Computed properties of AlIn5Ga2Te3Se5 (Pm)

This crystal was modelled from In6Ga2Te3Se5 (Pm; itself made from InSe by substitution) by replacing 16.7% of the In by Al in an ordered pattern.

Method
r2SCAN+D3(BJ): meta-GGA DFT (VASP), gave the structure
PBE0@PBE: hybrid DFT (GPAW), at the r2SCAN+D3(BJ) geometry
PBE+D3(BJ): plane-wave DFT (GPAW), relaxed for itself

Computing times, on virtual CPUs of a shared server
Method | k-points | One run
r2SCAN+D3(BJ) (VASP) | 4×7×2 | not given
r2SCAN+D3(BJ) (GPAW) | 4×7×2 | 4.7 min on 8 CPUs
PBE+D3(BJ) (GPAW) | 4×7×2 | 3.3 min on 8 CPUs
r2SCAN+D3(BJ) (GPAW, second run) | 4×7×2 | 5.7 min on 8 CPUs
PBE0@PBE (GPAW) | 2×4×1 | 2.6 min on 4 CPUs
One run is the wall time to compute the 16-atom cell from scratch, at fixed geometry with those k-points, plus any analysis of its bands, orbitals and charges, which differs between methods.

Spin-orbit coupling is left out of the properties listed below, though the crystal holds Te.

Structure
The crystal is monoclinic (Pm). Its primitive cell in POSCAR format:
AlIn5Ga2Te3Se5
1.0
7.0051 0 -0.016
0 4.0334 0
-0.0437 0 17.1138
Ga Se Al In Te
2 5 1 5 3
Direct
0.0148 0 0.575
0.8253 0.5 0.9178
0.6703 0 0.1502
0.6729 0 0.855
0.8604 0.5 0.641
0.1554 0.5 0.1524
0.3184 0 0.6554
0.0142 0 0.4269
0.8281 0.5 0.0722
0.4928 0.5 0.4291
0.5014 0.5 0.5888
0.3298 0 0.083
0.3322 0 0.922
0.8475 0.5 0.3543
0.1467 0.5 0.8369
0.3231 0 0.34

Properties
Property | r2SCAN+D3(BJ) | PBE0@PBE | PBE+D3(BJ)
Band gap (eV) | 0.78 | 1.66 | 0.31
Formation energy (eV/atom) | −0.551 | n/a | −0.401
Volume per atom (Å³) | 30.22 | n/a | 29.62
Harmonic-mean electron mass (m_e) | 0.146 | n/a | 0.081

In r2SCAN+D3(BJ) the gap is direct; the valence edge is mainly Se p and Te p.

Stability
At 0 K, the machine-learned potential MACE-MPA-0+D3(BJ) finds no imaginary vibration in a supercell of 32 atoms. Its r2SCAN+D3(BJ) energy of mixing from In6Ga2Te3Se5 and Al6Ga2Te3Se5 in the Pm structure is +3 meV/atom.